Relaxed structures: SnGeO4

In SnGeO4, every Ge atom was replaced by Si or Hf. Each began in the structure of SnGeO4, and the atoms and the lattice relaxed within its symmetry.

SnGeO4 (Pmmm), relaxed in SG4 (VASP):
{"group": "Pmmm", "cell": {"a": 3.056, "b": 6.511, "c": 6.557}, "sites": [["Ge", "1f", 0.5, 0.5, 0], ["Ge", "1g", 0, 0.5, 0.5], ["O", "2m", 0, 0.3184, 0], ["O", "2n", 0, 0.2087, 0.5], ["O", "2s", 0.5, 0, 0.1962], ["O", "2t", 0.5, 0.5, 0.3081], ["Sn", "1a", 0, 0, 0], ["Sn", "1d", 0.5, 0, 0.5]]}

SnGeO4 (Pmmm), relaxed in r2SCAN+D3(BJ)-ATM (our DFT code):
{"group": "Pmmm", "cell": {"a": 3.04, "b": 6.479, "c": 6.524}, "sites": [["Ge", "1f", 0.5, 0.5, 0], ["Ge", "1g", 0, 0.5, 0.5], ["O", "2m", 0, 0.318, 0], ["O", "2n", 0, 0.2092, 0.5], ["O", "2s", 0.5, 0, 0.1966], ["O", "2t", 0.5, 0.5, 0.3075], ["Sn", "1a", 0, 0, 0], ["Sn", "1d", 0.5, 0, 0.5]]}

SnGeO4 (Pmmm), relaxed in HISS (our DFT code):
{"group": "Pmmm", "cell": {"a": 3.012, "b": 6.437, "c": 6.482}, "sites": [["Ge", "1f", 0.5, 0.5, 0], ["Ge", "1g", 0, 0.5, 0.5], ["O", "2m", 0, 0.3182, 0], ["O", "2n", 0, 0.2093, 0.5], ["O", "2s", 0.5, 0, 0.1966], ["O", "2t", 0.5, 0.5, 0.3076], ["Sn", "1a", 0, 0, 0], ["Sn", "1d", 0.5, 0, 0.5]]}

SnSiO4 (Pmmm), unstable to distortion according to a learned potential, relaxed in HSE06 (our DFT code):
{"group": "Pmmm", "cell": {"a": 2.931, "b": 6.337, "c": 6.452}, "sites": [["O", "2m", 0, 0.3255, 0], ["O", "2n", 0, 0.2199, 0.5], ["O", "2s", 0.5, 0, 0.1988], ["O", "2t", 0.5, 0.5, 0.3103], ["Si", "1f", 0.5, 0.5, 0], ["Si", "1g", 0, 0.5, 0.5], ["Sn", "1a", 0, 0, 0], ["Sn", "1d", 0.5, 0, 0.5]]}

SnSiO4 (Pmmm), unstable to distortion according to a learned potential, relaxed in SG4 (VASP):
{"group": "Pmmm", "cell": {"a": 2.95, "b": 6.361, "c": 6.473}, "sites": [["O", "2m", 0, 0.3256, 0], ["O", "2n", 0, 0.2204, 0.5], ["O", "2s", 0.5, 0, 0.1988], ["O", "2t", 0.5, 0.5, 0.31], ["Si", "1f", 0.5, 0.5, 0], ["Si", "1g", 0, 0.5, 0.5], ["Sn", "1a", 0, 0, 0], ["Sn", "1d", 0.5, 0, 0.5]]}

SnSiO4 (Pmmm), unstable to distortion according to a learned potential, relaxed in r2SCAN+D3(BJ)-ATM (our DFT code):
{"group": "Pmmm", "cell": {"a": 2.938, "b": 6.332, "c": 6.445}, "sites": [["O", "2m", 0, 0.3251, 0], ["O", "2n", 0, 0.2205, 0.5], ["O", "2s", 0.5, 0, 0.199], ["O", "2t", 0.5, 0.5, 0.3094], ["Si", "1f", 0.5, 0.5, 0], ["Si", "1g", 0, 0.5, 0.5], ["Sn", "1a", 0, 0, 0], ["Sn", "1d", 0.5, 0, 0.5]]}

SnSiO4 (Pmmm), unstable to distortion according to a learned potential, relaxed in HISS (our DFT code):
{"group": "Pmmm", "cell": {"a": 2.916, "b": 6.295, "c": 6.406}, "sites": [["O", "2m", 0, 0.3251, 0], ["O", "2n", 0, 0.2201, 0.5], ["O", "2s", 0.5, 0, 0.199], ["O", "2t", 0.5, 0.5, 0.3094], ["Si", "1f", 0.5, 0.5, 0], ["Si", "1g", 0, 0.5, 0.5], ["Sn", "1a", 0, 0, 0], ["Sn", "1d", 0.5, 0, 0.5]]}

SnHfO4 (Pmmm), relaxed in HSE06 (our DFT code):
{"group": "Pmmm", "cell": {"a": 3.203, "b": 6.792, "c": 6.798}, "sites": [["Hf", "1d", 0.5, 0, 0.5], ["Hf", "1g", 0, 0.5, 0.5], ["O", "2o", 0.5, 0.1941, 0], ["O", "2p", 0.5, 0.3059, 0.5], ["O", "2q", 0, 0, 0.3037], ["O", "2r", 0, 0.5, 0.1925], ["Sn", "1a", 0, 0, 0], ["Sn", "1f", 0.5, 0.5, 0]]}

SnHfO4 (Pmmm), relaxed in SG4 (VASP):
{"group": "Pmmm", "cell": {"a": 3.2, "b": 6.783, "c": 6.795}, "sites": [["Hf", "1d", 0.5, 0, 0.5], ["Hf", "1g", 0, 0.5, 0.5], ["O", "2o", 0.5, 0.1945, 0], ["O", "2p", 0.5, 0.3061, 0.5], ["O", "2q", 0, 0, 0.3057], ["O", "2r", 0, 0.5, 0.1947], ["Sn", "1a", 0, 0, 0], ["Sn", "1f", 0.5, 0.5, 0]]}

SnHfO4 (Pmmm), relaxed in r2SCAN+D3(BJ)-ATM (our DFT code):
{"group": "Pmmm", "cell": {"a": 3.203, "b": 6.783, "c": 6.79}, "sites": [["Hf", "1d", 0.5, 0, 0.5], ["Hf", "1g", 0, 0.5, 0.5], ["O", "2o", 0.5, 0.1946, 0], ["O", "2p", 0.5, 0.3056, 0.5], ["O", "2q", 0, 0, 0.3037], ["O", "2r", 0, 0.5, 0.1933], ["Sn", "1a", 0, 0, 0], ["Sn", "1f", 0.5, 0.5, 0]]}

SnHfO4 (Pmmm), relaxed in HISS (our DFT code):
{"group": "Pmmm", "cell": {"a": 3.191, "b": 6.756, "c": 6.759}, "sites": [["Hf", "1d", 0.5, 0, 0.5], ["Hf", "1g", 0, 0.5, 0.5], ["O", "2o", 0.5, 0.1942, 0], ["O", "2p", 0.5, 0.3057, 0.5], ["O", "2q", 0, 0, 0.3027], ["O", "2r", 0, 0.5, 0.1917], ["Sn", "1a", 0, 0, 0], ["Sn", "1f", 0.5, 0.5, 0]]}

SnHfO4 (Pmmm), held on the lattice of SnGeO4, relaxed in HSE06 (our DFT code):
{"group": "Pmmm", "cell": {"a": 3.032, "b": 6.487, "c": 6.532}, "sites": [["Hf", "1f", 0.5, 0.5, 0], ["Hf", "1g", 0, 0.5, 0.5], ["O", "2m", 0, 0.2998, 0], ["O", "2n", 0, 0.1947, 0.5], ["O", "2s", 0.5, 0, 0.1978], ["O", "2t", 0.5, 0.5, 0.3026], ["Sn", "1a", 0, 0, 0], ["Sn", "1d", 0.5, 0, 0.5]]}

SnHfO4 (Pmmm), held on the lattice of SnGeO4, relaxed in PBEsol (our DFT code):
{"group": "Pmmm", "cell": {"a": 3.056, "b": 6.512, "c": 6.556}, "sites": [["Hf", "1f", 0.5, 0.5, 0], ["Hf", "1g", 0, 0.5, 0.5], ["O", "2m", 0, 0.301, 0], ["O", "2n", 0, 0.1954, 0.5], ["O", "2s", 0.5, 0, 0.1976], ["O", "2t", 0.5, 0.5, 0.303], ["Sn", "1a", 0, 0, 0], ["Sn", "1d", 0.5, 0, 0.5]]}

SnHfO4 (Pmmm), held on the lattice of SnGeO4, relaxed in r2SCAN (our DFT code):
{"group": "Pmmm", "cell": {"a": 3.043, "b": 6.492, "c": 6.537}, "sites": [["Hf", "1f", 0.5, 0.5, 0], ["Hf", "1g", 0, 0.5, 0.5], ["O", "2m", 0, 0.3001, 0], ["O", "2n", 0, 0.1951, 0.5], ["O", "2s", 0.5, 0, 0.1979], ["O", "2t", 0.5, 0.5, 0.3026], ["Sn", "1a", 0, 0, 0], ["Sn", "1d", 0.5, 0, 0.5]]}

SnHfO4 (Pmmm), held on the lattice of SnGeO4, relaxed in SG4 (VASP):
{"group": "Pmmm", "cell": {"a": 3.056, "b": 6.511, "c": 6.557}, "sites": [["Hf", "1f", 0.5, 0.5, 0], ["Hf", "1g", 0, 0.5, 0.5], ["O", "2m", 0, 0.3018, 0], ["O", "2n", 0, 0.1959, 0.5], ["O", "2s", 0.5, 0, 0.1976], ["O", "2t", 0.5, 0.5, 0.3032], ["Sn", "1a", 0, 0, 0], ["Sn", "1d", 0.5, 0, 0.5]]}

SnHfO4 (Pmmm), held on the lattice of SnGeO4, relaxed in r2SCAN+D3(BJ)-ATM (our DFT code):
{"group": "Pmmm", "cell": {"a": 3.04, "b": 6.479, "c": 6.524}, "sites": [["Hf", "1f", 0.5, 0.5, 0], ["Hf", "1g", 0, 0.5, 0.5], ["O", "2m", 0, 0.3001, 0], ["O", "2n", 0, 0.195, 0.5], ["O", "2s", 0.5, 0, 0.1979], ["O", "2t", 0.5, 0.5, 0.3026], ["Sn", "1a", 0, 0, 0], ["Sn", "1d", 0.5, 0, 0.5]]}

SnHfO4 (Pmmm), held on the lattice of SnGeO4, relaxed in HISS (our DFT code):
{"group": "Pmmm", "cell": {"a": 3.012, "b": 6.437, "c": 6.482}, "sites": [["Hf", "1f", 0.5, 0.5, 0], ["Hf", "1g", 0, 0.5, 0.5], ["O", "2m", 0, 0.2991, 0], ["O", "2n", 0, 0.1943, 0.5], ["O", "2s", 0.5, 0, 0.198], ["O", "2t", 0.5, 0.5, 0.3024], ["Sn", "1a", 0, 0, 0], ["Sn", "1d", 0.5, 0, 0.5]]}
